Relaxed structures: ZnSiP2

In ZnSiP2, one Zn atom in 10 was replaced by Sb or Hg. All runs used one cell of 40 atoms, in which the atoms and the lattice relaxed.

Sb substituting for Zn in ZnSiP2 (I-42d), 1 in 10, spin-polarized, relaxed in r2SCAN:
{"group": "I-4", "cell": {"a": 12.19, "c": 10.402}, "sites": [["P", "8g", 0.0455, 0.3548, 0.8743], ["P", "8g", 0.0513, 0.3456, 0.3776], ["P", "8g", 0.0533, 0.8223, 0.1374], ["P", "8g", 0.0539, 0.8589, 0.627], ["P", "8g", 0.2407, 0.7527, 0.8763], ["Sb", "2a", 0, 0, 0], ["Si", "2b", 0, 0, 0.5], ["Si", "2d", 0, 0.5, 0.75], ["Si", "8g", 0.0992, 0.6919, 0.9977], ["Si", "8g", 0.1009, 0.2032, 0.2523], ["Zn", "2c", 0, 0.5, 0.25], ["Zn", "8g", 0.0992, 0.2031, 0.7471], ["Zn", "8g", 0.1032, 0.7039, 0.5012]]}

Sb substituting for Zn in ZnSiP2 (I-42d), 1 in 10, spin-polarized, relaxed in PBEsol:
{"group": "I-4", "cell": {"a": 12.107, "c": 10.411}, "sites": [["P", "8g", 0.0468, 0.3543, 0.8744], ["P", "8g", 0.0513, 0.3467, 0.3773], ["P", "8g", 0.0534, 0.8575, 0.6261], ["P", "8g", 0.0539, 0.8235, 0.1397], ["P", "8g", 0.2416, 0.7524, 0.8764], ["Sb", "2a", 0, 0, 0], ["Si", "2b", 0, 0, 0.5], ["Si", "2d", 0, 0.5, 0.75], ["Si", "8g", 0.0988, 0.6928, 0.9975], ["Si", "8g", 0.1018, 0.203, 0.2532], ["Zn", "2c", 0, 0.5, 0.25], ["Zn", "8g", 0.0987, 0.2038, 0.7462], ["Zn", "8g", 0.1027, 0.7035, 0.5005]]}

Hg substituting for Zn in ZnSiP2 (I-42d), 1 in 10, relaxed in r2SCAN:
{"group": "I-4", "cell": {"a": 12.08, "c": 10.487}, "sites": [["Hg", "2a", 0, 0, 0], ["P", "8g", 0.0442, 0.3536, 0.8743], ["P", "8g", 0.05, 0.835, 0.1327], ["P", "8g", 0.0537, 0.8573, 0.6251], ["P", "8g", 0.0551, 0.3468, 0.3766], ["P", "8g", 0.2414, 0.7542, 0.8765], ["Si", "2b", 0, 0, 0.5], ["Si", "2d", 0, 0.5, 0.75], ["Si", "8g", 0.0989, 0.6977, 0.9999], ["Si", "8g", 0.1002, 0.2014, 0.2517], ["Zn", "2c", 0, 0.5, 0.25], ["Zn", "8g", 0.1004, 0.2021, 0.747], ["Zn", "8g", 0.1013, 0.701, 0.5004]]}

Hg substituting for Zn in ZnSiP2 (I-42d), 1 in 10, relaxed in PBEsol:
{"group": "I-4", "cell": {"a": 12.023, "c": 10.467}, "sites": [["Hg", "2a", 0, 0, 0], ["P", "8g", 0.0452, 0.3531, 0.8743], ["P", "8g", 0.0505, 0.836, 0.1329], ["P", "8g", 0.0532, 0.8564, 0.625], ["P", "8g", 0.0541, 0.3473, 0.3766], ["P", "8g", 0.2422, 0.7538, 0.8766], ["Si", "2b", 0, 0, 0.5], ["Si", "2d", 0, 0.5, 0.75], ["Si", "8g", 0.0988, 0.6977, 0], ["Si", "8g", 0.1003, 0.2014, 0.2518], ["Zn", "2c", 0, 0.5, 0.25], ["Zn", "8g", 0.1004, 0.2022, 0.7467], ["Zn", "8g", 0.1013, 0.7011, 0.5004]]}
